Relaxed structures: MgPb4S2Se3

Films of MgPb4S2Se3 with (11-20) faces were cut to different thicknesses. Each has the bulk's composition, and bare surfaces. The in-plane lattice was held at the bulk's, and all atoms relaxed.

MgPb4S2Se3 (R3m), relaxed in PBEsol:
{"group": "R3m", "cell": {"a": 4.156, "c": 51.462}, "sites": [["Mg", "3a", 0, 0, 0.3987], ["Pb", "3a", 0, 0, 0.0057], ["Pb", "3a", 0, 0, 0.1963], ["Pb", "3a", 0, 0, 0.601], ["Pb", "3a", 0, 0, 0.7969], ["S", "3a", 0, 0, 0.4971], ["S", "3a", 0, 0, 0.7072], ["Se", "3a", 0, 0, 0.094], ["Se", "3a", 0, 0, 0.3039], ["Se", "3a", 0, 0, 0.8992]]}

MgPb4S2Se3 (R3m), relaxed in r2SCAN:
{"group": "R3m", "cell": {"a": 4.194, "c": 52.193}, "sites": [["Mg", "3a", 0, 0, 0.6013], ["Pb", "3a", 0, 0, 0.2034], ["Pb", "3a", 0, 0, 0.3991], ["Pb", "3a", 0, 0, 0.8037], ["Pb", "3a", 0, 0, 0.9945], ["S", "3a", 0, 0, 0.2926], ["S", "3a", 0, 0, 0.5028], ["Se", "3a", 0, 0, 0.1007], ["Se", "3a", 0, 0, 0.6961], ["Se", "3a", 0, 0, 0.9059]]}

MgPb4S2Se3 (R3m), relaxed in r2SCAN+rVV10:
{"group": "R3m", "cell": {"a": 4.171, "c": 51.949}, "sites": [["Mg", "3a", 0, 0, 0.6012], ["Pb", "3a", 0, 0, 0.2033], ["Pb", "3a", 0, 0, 0.399], ["Pb", "3a", 0, 0, 0.8037], ["Pb", "3a", 0, 0, 0.9944], ["S", "3a", 0, 0, 0.2927], ["S", "3a", 0, 0, 0.5029], ["Se", "3a", 0, 0, 0.1007], ["Se", "3a", 0, 0, 0.6961], ["Se", "3a", 0, 0, 0.906]]}

The (11-20) surface of MgPb4S2Se3 (R3m), 4.2 Å film, relaxed in HSE06 (doubtful: the cells may differ in a second way, such as a distortion that only some of them made, so their differences needn't come from the stated change):
20
Lattice="17.5134 0.007 0 -1.0065 7.1915 0 0 0 15.0781" pbc="T T F"
Pb 13.903 0.696 6.545
Pb 6.641 2.253 6.525
Pb 9.679 5.259 6.481
Pb -0.376 3.393 6.553
Se 4.522 4.774 6.558
Se 11.81 2.915 6.672
Se 15.064 5.546 6.666
S 1.783 0.913 6.764
S 8.683 0.203 6.931
Mg 2.571 6.442 7.384
Mg 3.074 2.846 7.694
S 8.179 3.798 8.147
S 1.28 4.508 8.314
Se 15.568 1.95 8.412
Se 11.307 6.511 8.406
Se 5.025 1.179 8.52
Pb 13.4 4.291 8.533
Pb -0.879 6.989 8.525
Pb 10.182 1.663 8.597
Pb 6.138 5.849 8.553

The (11-20) surface of MgPb4S2Se3 (R3m), 4.2 Å film, relaxed in PBEsol (doubtful: the cells may differ in a second way, such as a distortion that only some of them made, so their differences needn't come from the stated change):
20
Lattice="17.3154 -0.0004 0 -0.9982 7.1314 0 0 0 15.0781" pbc="T T F"
Pb 6.566 2.283 6.544
Se 4.473 4.738 6.535
Pb 9.588 5.204 6.516
Pb 13.758 0.646 6.589
Se 11.67 2.883 6.607
Pb -0.369 3.294 6.58
Se 14.883 5.479 6.601
S 1.735 0.939 6.744
S 8.582 0.215 6.876
Mg 2.542 6.409 7.37
Mg 3.041 2.843 7.708
S 8.083 3.781 8.202
S 1.236 4.505 8.334
Se 4.972 1.172 8.543
Se 15.382 1.913 8.477
Pb 13.259 4.212 8.489
Pb 6.067 5.848 8.535
Se 11.17 6.448 8.471
Pb -0.868 6.859 8.498
Pb 10.087 1.638 8.562

The (11-20) surface of MgPb4S2Se3 (R3m), 4.2 Å film, relaxed in r2SCAN (doubtful: the cells may differ in a second way, such as a distortion that only some of them made, so their differences needn't come from the stated change):
20
Lattice="17.5696 0.0142 0 -1.0068 7.1936 0 0 0 15.0781" pbc="T T F"
Pb 13.947 0.697 6.535
Pb 6.668 2.259 6.516
Pb -0.377 3.381 6.547
Pb 9.714 5.27 6.468
Se 4.537 4.789 6.565
Se 11.847 2.919 6.677
Se 15.112 5.546 6.669
S 1.788 0.913 6.769
S 8.713 0.212 6.936
Mg 2.583 6.449 7.385
Mg 3.087 2.852 7.694
S 8.21 3.809 8.142
S 1.284 4.51 8.309
Se 15.615 1.949 8.409
Se 11.343 6.516 8.401
Se 5.041 1.192 8.513
Pb 13.444 4.293 8.543
Pb -0.88 6.978 8.531
Pb 10.217 1.673 8.61
Pb 6.165 5.856 8.562

The (11-20) surface of MgPb4S2Se3 (R3m), 4.2 Å film, relaxed in r2SCAN+rVV10 (doubtful: the cells may differ in a second way, such as a distortion that only some of them made, so their differences needn't come from the stated change):
20
Lattice="17.4928 0.0168 0 -1.0013 7.1542 0 0 0 15.0781" pbc="T T F"
Pb 13.889 0.683 6.533
Pb 6.64 2.256 6.511
Pb -0.371 3.339 6.546
Pb 9.679 5.245 6.462
Se 4.521 4.773 6.558
Se 11.792 2.907 6.671
Se 15.041 5.512 6.662
S 1.77 0.914 6.764
S 8.675 0.219 6.937
Mg 2.575 6.421 7.382
Mg 3.076 2.844 7.696
S 8.175 3.796 8.141
S 1.27 4.491 8.314
Se 15.542 1.935 8.416
Se 11.291 6.484 8.407
Se 5.022 1.196 8.52
Pb 13.389 4.26 8.545
Pb -0.872 6.916 8.532
Pb 10.18 1.668 8.616
Pb 6.14 5.833 8.567

The (11-20) surface of MgPb4S2Se3 (R3m), 6.2 Å film, relaxed in HSE06 (doubtful: the cells may differ in a second way, such as a distortion that only some of them made, so their differences needn't come from the stated change):
30
Lattice="17.5134 0.007 0 -1.0065 7.1915 0 0 0 17.1562" pbc="T T F"
Se 15.294 5.494 6.384
Pb 13.721 0.833 6.503
Pb 6.363 2.606 6.504
Se 12.015 2.819 6.467
Pb -0.469 3.561 6.494
Pb 9.383 5.328 6.526
S 8.776 0.06 6.577
Se 4.304 4.448 6.583
S 2.203 1.01 6.687
Mg 2.541 6.288 6.99
Se 5.223 1.064 8.578
Pb 10.24 1.614 8.578
Se 15.546 1.968 8.578
Mg 2.96 2.572 8.578
S 8.033 3.735 8.578
Pb 13.593 4.346 8.578
S 1.27 4.679 8.578
Pb 6.106 6.001 8.578
Se 11.209 6.425 8.578
Pb -0.607 7.073 8.578
Mg 2.541 6.288 10.166
S 2.203 1.01 10.469
S 8.776 0.06 10.579
Se 4.304 4.448 10.574
Pb 9.383 5.328 10.631
Pb 13.721 0.833 10.653
Pb 6.363 2.606 10.653
Se 12.015 2.819 10.69
Pb -0.469 3.561 10.662
Se 15.294 5.494 10.772

The (11-20) surface of MgPb4S2Se3 (R3m), 6.2 Å film, relaxed in PBEsol (doubtful: the cells may differ in a second way, such as a distortion that only some of them made, so their differences needn't come from the stated change):
30
Lattice="17.3154 -0.0004 0 -0.9982 7.1314 0 0 0 17.1562" pbc="T T F"
Se 15.084 5.487 6.422
Pb 13.578 0.802 6.527
Pb 6.368 2.506 6.519
Se 11.855 2.81 6.491
Pb -0.454 3.547 6.525
Pb 9.28 5.25 6.534
S 8.652 0.067 6.601
Se 4.26 4.355 6.619
S 2.157 1.05 6.681
Mg 2.529 6.271 6.99
Se 5.136 1.001 8.578
Pb 10.122 1.589 8.578
Se 15.378 1.958 8.578
Mg 2.939 2.609 8.578
S 7.971 3.674 8.578
Pb 13.416 4.321 8.578
S 1.237 4.671 8.578
Pb 6.009 5.891 8.578
Se 11.082 6.357 8.578
Pb -0.623 7.035 8.578
Mg 2.529 6.271 10.166
S 2.157 1.05 10.475
Se 4.26 4.355 10.538
S 8.652 0.067 10.555
Pb 13.578 0.802 10.629
Pb 6.368 2.506 10.637
Pb -0.454 3.547 10.632
Pb 9.28 5.25 10.622
Se 11.855 2.81 10.665
Se 15.084 5.487 10.734

The (11-20) surface of MgPb4S2Se3 (R3m), 6.2 Å film, relaxed in r2SCAN (doubtful: the cells may differ in a second way, such as a distortion that only some of them made, so their differences needn't come from the stated change):
30
Lattice="17.5696 0.0142 0 -1.0068 7.1936 0 0 0 17.1562" pbc="T T F"
Se 15.355 5.507 6.389
Pb 13.759 0.827 6.499
Pb 6.394 2.601 6.498
Se 12.056 2.834 6.469
Pb -0.466 3.547 6.495
Pb 9.412 5.33 6.516
S 8.801 0.076 6.579
Se 4.326 4.452 6.584
S 2.213 1.015 6.682
Mg 2.553 6.291 6.983
Se 5.232 1.057 8.578
Pb 10.268 1.632 8.578
Se 15.587 1.968 8.578
Mg 2.973 2.581 8.578
S 8.064 3.736 8.578
Pb 13.633 4.366 8.578
S 1.281 4.682 8.578
Pb 6.125 6.006 8.578
Se 11.238 6.427 8.578
Pb -0.615 7.082 8.578
Mg 2.553 6.291 10.173
S 2.213 1.015 10.474
S 8.801 0.076 10.577
Se 4.326 4.452 10.572
Pb 9.412 5.33 10.64
Pb 13.759 0.827 10.657
Pb 6.394 2.601 10.658
Se 12.056 2.834 10.687
Pb -0.466 3.547 10.661
Se 15.355 5.507 10.767

The (11-20) surface of MgPb4S2Se3 (R3m), 6.2 Å film, relaxed in r2SCAN+rVV10 (doubtful: the cells may differ in a second way, such as a distortion that only some of them made, so their differences needn't come from the stated change):
30
Lattice="17.4928 0.0168 0 -1.0013 7.1542 0 0 0 17.1562" pbc="T T F"
Se 15.285 5.489 6.397
Pb 13.698 0.819 6.5
Pb 6.391 2.562 6.502
Se 11.999 2.835 6.472
Pb -0.461 3.518 6.503
Pb 9.373 5.299 6.516
S 8.755 0.09 6.584
Se 4.315 4.424 6.589
S 2.198 1.023 6.682
Mg 2.544 6.259 6.979
Se 5.202 1.044 8.578
Pb 10.226 1.63 8.578
Se 15.511 1.955 8.578
Mg 2.964 2.583 8.578
S 8.039 3.713 8.578
Pb 13.572 4.352 8.578
S 1.267 4.655 8.578
Pb 6.093 5.961 8.578
Se 11.187 6.391 8.578
Pb -0.621 7.043 8.578
Mg 2.544 6.259 10.177
S 2.198 1.023 10.475
S 8.755 0.09 10.572
Se 4.315 4.424 10.567
Pb 9.373 5.299 10.64
Pb 13.698 0.819 10.656
Pb 6.391 2.562 10.654
Se 11.999 2.835 10.684
Pb -0.461 3.518 10.654
Se 15.285 5.489 10.759

The (11-20) surface of MgPb4S2Se3 (R3m), 8.3 Å film, relaxed in HSE06 (doubtful: the cells may differ in a second way, such as a distortion that only some of them made, so their differences needn't come from the stated change):
40
Lattice="17.5134 0.007 0 -1.0065 7.1915 0 0 0 19.2343" pbc="T T F"
Pb 13.861 0.747 6.273
Pb 6.692 2.225 6.332
Se 11.834 2.904 6.339
Pb -0.403 3.483 6.319
Se 4.427 4.724 6.306
Pb 9.594 5.241 6.28
Se 15.119 5.576 6.345
S 8.693 0.209 6.528
S 1.883 0.927 6.508
Mg 2.561 6.406 7.149
Mg 3.059 2.847 7.505
S 8.16 3.78 8.03
Se 15.56 1.959 8.173
Pb 13.451 4.296 8.237
S 1.242 4.52 8.183
Se 11.308 6.501 8.157
Se 5.042 1.128 8.331
Pb 10.212 1.62 8.282
Pb 6.074 5.885 8.292
Pb -0.813 7 8.298
Pb 6.577 2.29 10.943
Pb -0.309 3.404 10.936
Se 4.539 4.724 10.903
Pb 13.954 0.7 10.998
Pb 9.709 5.216 10.953
S 1.745 0.924 11.051
Se 11.812 2.906 11.077
Se 15.056 5.555 11.061
S 8.664 0.184 11.204
Mg 2.556 6.443 11.73
Mg 3.064 2.81 12.085
S 8.19 3.805 12.706
S 1.38 4.523 12.726
Se 4.93 1.128 12.929
Se 15.622 1.98 12.889
Pb 6.189 5.821 12.902
Se 11.331 6.5 12.895
Pb -0.907 7.079 12.916
Pb 10.097 1.645 12.954
Pb 13.358 4.343 12.961

The (11-20) surface of MgPb4S2Se3 (R3m), 8.3 Å film, relaxed in PBEsol (doubtful: the cells may differ in a second way, such as a distortion that only some of them made, so their differences needn't come from the stated change):
40
Lattice="17.3154 -0.0004 0 -0.9982 7.1314 0 0 0 19.2343" pbc="T T F"
Pb 13.739 0.692 6.386
Se 11.677 2.867 6.374
Pb -0.366 3.43 6.448
Se 4.362 4.664 6.383
Pb 9.516 5.133 6.424
Se 14.931 5.524 6.361
S 8.591 0.212 6.523
Pb 6.6 2.233 6.479
S 1.849 0.988 6.59
Mg 2.523 6.373 7.228
Mg 3.033 2.848 7.694
S 8.062 3.741 8.23
Pb 10.087 1.564 8.339
Se 15.381 1.942 8.306
Pb 13.293 4.236 8.28
S 1.208 4.536 8.347
Pb 6.034 5.875 8.338
Se 11.189 6.442 8.3
Pb -0.816 6.921 8.364
Se 4.964 1.09 8.48
Se 4.465 4.656 10.754
S 1.707 0.971 10.887
Pb 6.533 2.309 10.896
Se 11.688 2.877 10.934
Pb -0.317 3.355 10.87
Pb 9.588 5.129 10.895
Se 14.882 5.508 10.928
S 8.561 0.175 11.005
Pb 13.792 0.67 10.955
Mg 2.534 6.414 11.54
Mg 3.022 2.807 12.006
S 1.35 4.553 12.645
S 8.092 3.777 12.711
Pb 10.015 1.567 12.81
Pb 13.24 4.258 12.848
Pb 6.101 5.798 12.756
Pb -0.865 6.996 12.787
Se 4.861 1.098 12.852
Se 15.431 1.958 12.873
Se 11.177 6.433 12.86

The (11-20) surface of MgPb4S2Se3 (R3m), 8.3 Å film, relaxed in r2SCAN (doubtful: the cells may differ in a second way, such as a distortion that only some of them made, so their differences needn't come from the stated change):
40
Lattice="17.5696 0.0142 0 -1.0068 7.1936 0 0 0 19.2343" pbc="T T F"
Pb 13.904 0.755 6.27
Pb -0.396 3.488 6.339
Se 4.437 4.727 6.345
Pb 9.621 5.24 6.287
Pb 6.713 2.229 6.355
Se 11.868 2.906 6.359
Se 15.168 5.577 6.357
S 8.726 0.217 6.537
S 1.897 0.933 6.54
Mg 2.572 6.41 7.184
Mg 3.071 2.851 7.552
S 8.188 3.783 8.063
Se 15.609 1.964 8.181
S 1.25 4.527 8.229
Se 11.348 6.506 8.158
Pb 10.243 1.619 8.311
Pb 13.494 4.304 8.255
Pb 6.107 5.897 8.321
Pb -0.817 7.002 8.325
Se 5.055 1.129 8.361
Pb 6.61 2.3 10.913
Pb -0.313 3.405 10.909
Se 4.552 4.725 10.873
Pb 9.74 5.216 10.924
Pb 13.998 0.707 10.979
S 1.753 0.93 11.006
Se 11.852 2.909 11.076
Se 15.105 5.561 11.053
S 8.692 0.186 11.172
Mg 2.568 6.448 11.682
Mg 3.076 2.813 12.051
S 8.222 3.814 12.697
S 1.393 4.529 12.694
Se 4.94 1.13 12.889
Pb 10.124 1.643 12.947
Se 15.672 1.98 12.877
Pb 6.21 5.826 12.88
Se 11.364 6.503 12.875
Pb -0.899 7.085 12.895
Pb 13.4 4.352 12.964

The (11-20) surface of MgPb4S2Se3 (R3m), 8.3 Å film, relaxed in r2SCAN+rVV10 (doubtful: the cells may differ in a second way, such as a distortion that only some of them made, so their differences needn't come from the stated change):
40
Lattice="17.4928 0.0168 0 -1.0013 7.1542 0 0 0 19.2343" pbc="T T F"
Pb 13.855 0.739 6.305
Pb 9.592 5.195 6.333
Pb 6.677 2.23 6.399
Se 11.808 2.89 6.393
Pb -0.382 3.458 6.378
Se 4.418 4.702 6.377
Se 15.093 5.544 6.377
S 8.69 0.225 6.547
S 1.879 0.946 6.572
Mg 2.56 6.384 7.211
Mg 3.061 2.843 7.611
S 8.15 3.765 8.126
Se 15.542 1.955 8.224
Se 11.304 6.474 8.204
Pb 10.196 1.599 8.349
Pb 13.436 4.273 8.292
S 1.241 4.517 8.283
Pb 6.093 5.886 8.347
Se 5.023 1.12 8.409
Pb -0.814 6.949 8.358
Se 4.523 4.697 10.825
Pb 13.937 0.695 10.943
Pb 6.594 2.309 10.887
Pb -0.314 3.372 10.876
Pb 9.695 5.176 10.885
S 1.742 0.94 10.952
Se 11.805 2.897 11.031
Se 15.041 5.532 11.011
S 8.65 0.188 11.108
Mg 2.56 6.42 11.623
Mg 3.061 2.807 12.023
S 8.19 3.802 12.687
S 1.378 4.523 12.663
Pb 6.176 5.808 12.835
Se 11.308 6.467 12.842
Se 4.918 1.125 12.857
Pb 10.092 1.617 12.902
Se 15.594 1.967 12.857
Pb 13.355 4.316 12.929
Pb -0.882 7.035 12.856
